Relaxed structures: CaGeO3

In CaGeO3, one Ca atom in 6 (site 3 of 3) was replaced by Sc, Sr or Bi. All runs used one cell of 30 atoms, in which the atoms and the lattice relaxed.

CaGeO3 (P-1), relaxed in r2SCAN:
{"group": "P-1", "cell": {"a": 7.301, "b": 7.543, "c": 8.135, "alpha": 103.48, "beta": 94.7, "gamma": 90.12}, "sites": [["Ca", "2i", 0.0306, 0.2536, 0.0124], ["Ca", "2i", 0.2585, 0.9269, 0.7078], ["Ca", "2i", 0.2614, 0.4261, 0.7085], ["Ge", "2i", 0.222, 0.5558, 0.3224], ["Ge", "2i", 0.2251, 0.1063, 0.3185], ["Ge", "2i", 0.4465, 0.7739, 0.0947], ["O", "2i", 0.0259, 0.5733, 0.192], ["O", "2i", 0.0279, 0.0239, 0.1883], ["O", "2i", 0.2249, 0.6373, 0.538], ["O", "2i", 0.2302, 0.1268, 0.5322], ["O", "2i", 0.2595, 0.3198, 0.2708], ["O", "2i", 0.2891, 0.7257, 0.9195], ["O", "2i", 0.3166, 0.2291, 0.9039], ["O", "2i", 0.4186, 0.6297, 0.2388], ["O", "2i", 0.421, 0.997, 0.2263]]}

Sc substituting for Ca (site 3 of 3) in CaGeO3 (P-1), 1 in 6, relaxed in r2SCAN:
30
Lattice="7.2663 0.038 -0.0295 0.025 7.5013 -0.0456 -0.6653 -1.927 7.8656" pbc="T T T"
Ca 0.2 1.887 0.111
O 5.123 1.976 0.586
Ge 3.191 5.53 0.692
O 4.927 5.566 0.696
O 0.034 -0.168 1.511
O 0.105 3.929 1.528
O 2.894 7.011 1.678
O 1.762 1.858 1.985
O 2.929 4.276 1.978
Ca 5.14 0.013 2.248
Ca 5.222 3.789 2.276
Ge 1.416 0.206 2.504
Ge 1.442 3.49 2.56
O 5.319 1.868 3.548
O 5.391 5.715 3.623
O 1.324 0.172 4.247
O 1.309 3.465 4.317
Ge 5.192 2.076 5.242
Ge 5.219 5.466 5.304
Ca 1.424 5.588 5.447
Sc 1.366 1.794 5.63
O 4.971 3.759 5.698
O 3.648 1.438 5.927
O 3.654 -1.405 6.041
O 6.627 1.683 6.212
O 6.594 5.804 6.332
O 1.656 0.16 6.989
Ge 3.411 0.047 7.078
O 1.497 3.457 7.136
Ca 6.404 3.733 7.734

Sc substituting for Ca (site 3 of 3) in CaGeO3 (P-1), 1 in 6, relaxed in PBEsol:
30
Lattice="7.2589 0.0348 -0.0255 0.0216 7.4901 -0.0495 -0.6595 -1.928 7.8531" pbc="T T T"
Ca 0.194 1.888 0.11
O 5.128 1.973 0.598
Ge 3.186 5.517 0.686
O 4.932 5.548 0.705
O 0.028 -0.177 1.496
O 0.091 3.933 1.519
O 2.906 7.014 1.669
O 1.763 1.86 1.952
O 2.928 4.285 2.01
Ca 5.143 0.002 2.246
Ca 5.213 3.783 2.27
Ge 1.413 0.207 2.494
Ge 1.427 3.486 2.56
O 5.328 1.862 3.523
O 5.395 5.701 3.606
O 1.322 0.162 4.244
O 1.296 3.461 4.326
Ge 5.195 2.061 5.227
Ge 5.222 5.455 5.296
Ca 1.419 5.586 5.441
Sc 1.364 1.783 5.623
O 4.979 3.744 5.719
O 3.628 1.435 5.904
O 3.637 -1.425 6.035
O 6.634 1.661 6.21
O 6.603 5.797 6.331
O 1.642 0.154 6.969
Ge 3.41 0.043 7.074
O 1.485 3.439 7.114
Ca 6.4 3.717 7.717

Sc substituting for Ca (site 3 of 3) in CaGeO3 (P-1), 1 in 6, relaxed in HSE06:
30
Lattice="7.2809 0.0365 -0.043 0.0233 7.5288 -0.053 -0.6808 -1.9415 7.882" pbc="T T T"
Ca 0.201 1.894 0.097
O 5.132 1.986 0.548
Ge 3.186 5.548 0.7
O 4.919 5.589 0.698
O 0.025 -0.163 1.53
O 0.105 3.932 1.539
O 2.881 7.017 1.698
O 1.747 1.859 1.978
O 2.928 4.273 1.959
Ca 5.145 0 2.263
Ca 5.229 3.793 2.256
Ge 1.411 0.211 2.509
Ge 1.449 3.493 2.556
O 5.301 1.878 3.549
O 5.386 5.713 3.623
O 1.32 0.199 4.247
O 1.324 3.462 4.31
Ge 5.193 2.09 5.239
Ge 5.216 5.471 5.302
Ca 1.407 5.619 5.428
Sc 1.354 1.804 5.638
O 4.988 3.766 5.711
O 3.665 1.429 5.919
O 3.653 -1.413 6.03
O 6.633 1.684 6.186
O 6.595 5.82 6.316
O 1.663 0.173 6.98
Ge 3.413 0.04 7.059
O 1.484 3.446 7.163
Ca 6.399 3.743 7.757

Sr substituting for Ca (site 3 of 3) in CaGeO3 (P-1), 1 in 6, relaxed in r2SCAN:
30
Lattice="7.3147 -0.026 0.0328 -0.0413 7.5872 -0.001 -0.5857 -1.8961 7.8977" pbc="T T T"
Ca 0.149 1.907 0.034
O 5.124 1.897 0.679
Ge 3.216 5.72 0.742
O 4.948 5.665 0.79
O 0.142 -0.074 1.444
O 0.067 3.887 1.45
O 2.986 -0.416 1.765
O 2.896 4.323 1.832
Ca 5.196 3.77 2.321
Ca 5.28 -0.019 2.355
Ge 1.487 0.199 2.511
Ge 1.406 3.644 2.525
O 1.859 1.933 2.551
O 5.454 1.854 3.679
O 5.249 5.705 3.726
O 1.319 -0.223 4.153
O 1.188 4.031 4.177
Sr 1.545 1.925 5.416
Ge 5.293 2.054 5.378
Ge 5.178 5.428 5.411
Ca 1.414 5.696 5.635
O 4.861 3.72 5.752
O 3.855 1.235 6.015
O 3.706 6.068 6.194
O 6.626 1.73 6.43
O 6.534 5.802 6.435
Ge 3.493 -0.063 7.206
O 1.765 -0.008 7.225
O 1.57 3.818 7.282
Ca 6.508 3.769 7.826

Sr substituting for Ca (site 3 of 3) in CaGeO3 (P-1), 1 in 6, relaxed in PBEsol:
30
Lattice="7.3271 -0.0245 -0.0223 -0.0399 7.5746 0.0002 -0.6465 -1.8921 7.9089" pbc="T T T"
Ca 0.205 1.886 0.099
O 5.167 1.867 0.654
Ge 3.194 5.719 0.729
O 4.933 5.677 0.77
O 0.081 -0.168 1.457
O 0.019 3.974 1.466
O 2.969 -0.432 1.805
O 2.901 4.286 1.793
O 1.682 1.922 2.223
Ca 5.271 -0.034 2.325
Ca 5.197 3.772 2.267
Ge 1.435 0.183 2.501
Ge 1.384 3.65 2.499
O 5.386 1.86 3.646
O 5.272 5.668 3.676
O 1.296 -0.134 4.175
O 1.266 3.968 4.183
Ge 5.265 2.043 5.36
Ge 5.185 5.433 5.374
Sr 1.482 1.929 5.511
Ca 1.376 5.706 5.609
O 4.912 3.725 5.796
O 3.796 1.281 6.026
O 3.68 6.071 6.118
O 6.596 1.678 6.418
O 6.542 5.836 6.4
Ge 3.473 -0.072 7.183
O 1.735 -0.041 7.181
O 1.482 3.841 7.274
Ca 6.427 3.775 7.786

Sr substituting for Ca (site 3 of 3) in CaGeO3 (P-1), 1 in 6, relaxed in r2SCAN0:
30
Lattice="7.2872 -0.0233 0.0213 -0.0384 7.5522 -0.0008 -0.5963 -1.8875 7.8644" pbc="T T T"
Ca 0.156 1.894 0.044
O 5.102 1.881 0.662
Ge 3.202 5.694 0.739
O 4.919 5.645 0.773
O 0.142 -0.088 1.45
O 0.072 3.879 1.455
O 2.879 4.302 1.803
O 2.921 7.12 1.762
Ca 5.256 -0.019 2.337
Ca 5.178 3.752 2.299
Ge 1.481 0.197 2.497
O 1.817 1.921 2.485
Ge 1.41 3.624 2.504
O 5.402 1.845 3.672
O 5.225 5.675 3.709
O 1.319 -0.204 4.131
O 1.215 4.003 4.146
Sr 1.522 1.919 5.409
Ge 5.253 2.05 5.358
Ge 5.151 5.407 5.381
Ca 1.401 5.671 5.604
O 4.856 3.712 5.715
O 3.833 1.243 6.01
O 3.698 6.061 6.149
O 6.583 1.719 6.391
O 6.499 5.782 6.391
Ge 3.47 -0.062 7.167
O 1.756 -0.016 7.19
O 1.559 3.809 7.253
Ca 6.472 3.757 7.787

Sr substituting for Ca (site 3 of 3) in CaGeO3 (P-1), 1 in 6, relaxed in HSE06:
30
Lattice="7.3492 -0.021 -0.027 -0.0363 7.5989 -0.0017 -0.6545 -1.9006 7.9477" pbc="T T T"
Ca 0.198 1.893 0.071
O 5.168 1.879 0.621
Ge 3.203 5.732 0.747
O 4.931 5.696 0.772
O 0.098 -0.135 1.477
O 0.048 3.951 1.485
O 2.897 4.308 1.797
O 2.919 7.142 1.814
Ca 5.282 -0.029 2.342
O 1.73 1.923 2.314
Ca 5.216 3.778 2.275
Ge 1.451 0.191 2.513
Ge 1.41 3.645 2.51
O 5.376 1.868 3.685
O 5.282 5.686 3.709
O 1.297 -0.147 4.172
O 1.279 3.985 4.179
Ge 5.254 2.065 5.387
Ge 5.19 5.447 5.396
Sr 1.474 1.933 5.517
Ca 1.382 5.717 5.623
O 4.921 3.745 5.791
O 3.749 -1.479 6.132
O 3.809 1.292 6.06
O 6.59 1.7 6.42
O 6.547 5.84 6.407
Ge 3.48 -0.063 7.191
O 1.753 -0.042 7.212
O 1.499 3.849 7.333
Ca 6.447 3.79 7.832

Bi substituting for Ca (site 3 of 3) in CaGeO3 (P-1), 1 in 6, relaxed in r2SCAN:
30
Lattice="7.2856 -0.0962 0.0451 -0.1138 7.6324 0.0369 -0.5515 -1.8621 7.866" pbc="T T T"
Ca 0.198 1.902 0.102
O 5.117 1.798 0.66
O 4.776 5.732 0.857
Ge 3.042 5.833 0.863
O 0.095 -0.131 1.519
O -0.081 3.997 1.462
O 2.947 -0.391 1.943
O 2.719 4.43 1.95
O 1.646 1.998 2.122
Ca 5.026 3.748 2.264
Ca 5.247 -0.091 2.428
Ge 1.423 0.295 2.562
Ge 1.228 3.666 2.557
O 5.556 1.891 3.584
O 5.169 5.594 3.76
O 1.237 -0.011 4.244
O 1.003 3.966 4.243
Ge 5.488 2.004 5.286
Ge 5.118 5.334 5.444
Bi 1.724 1.992 5.63
Ca 1.302 5.757 5.606
O 4.167 0.961 5.846
O 4.959 3.595 5.843
O 3.614 5.917 6.212
O -0.41 1.786 6.273
O 6.425 5.844 6.472
O 1.869 0.001 7.04
Ge 3.607 -0.19 7.106
O 1.406 4.148 7.398
Ca 6.403 3.836 7.902

Bi substituting for Ca (site 3 of 3) in CaGeO3 (P-1), 1 in 6, relaxed in PBEsol:
30
Lattice="7.3294 -0.0328 -0.0001 -0.0485 7.5903 -0.0022 -0.6205 -1.8981 7.91" pbc="T T T"
Ca 0.181 1.882 0.134
O 5.172 1.867 0.667
Ge 3.166 5.737 0.749
O 4.915 5.691 0.795
O -0.009 3.977 1.445
O 0.067 -0.163 1.503
O 2.963 -0.419 1.845
O 2.869 4.329 1.86
O 1.68 1.942 2.128
Ca 5.169 3.789 2.267
Ca 5.255 -0.052 2.358
Ge 1.434 0.225 2.526
Ge 1.342 3.651 2.508
O 5.469 1.883 3.589
O 5.268 5.66 3.71
O 1.29 -0.039 4.241
O 1.154 3.933 4.214
Ge 5.374 2.029 5.302
Ge 5.187 5.413 5.409
Bi 1.526 1.896 5.59
Ca 1.353 5.695 5.611
O 5.017 3.68 5.84
O 3.945 1.173 5.957
O 3.652 5.988 6.17
O 6.758 1.645 6.353
O 6.534 5.861 6.442
O 1.762 0.042 7.097
Ge 3.529 -0.109 7.178
O 1.451 3.88 7.283
Ca 6.434 3.804 7.845
